Relaxed structures: Ta3Sn

In Ta3Sn, a fraction x of the Sn atoms was replaced by Pb. Every composition used one cell of 8 atoms with 2 of these sites, and the atoms and the lattice relaxed.

Ta6SnPb (Pm-3), relaxed in PBEsol (VASP):
{"group": "Pm-3", "cell": {"a": 5.287}, "sites": [["Pb", "1a", 0, 0, 0], ["Sn", "1b", 0.5, 0.5, 0.5], ["Ta", "6f", 0, 0.5, 0.2523]]}
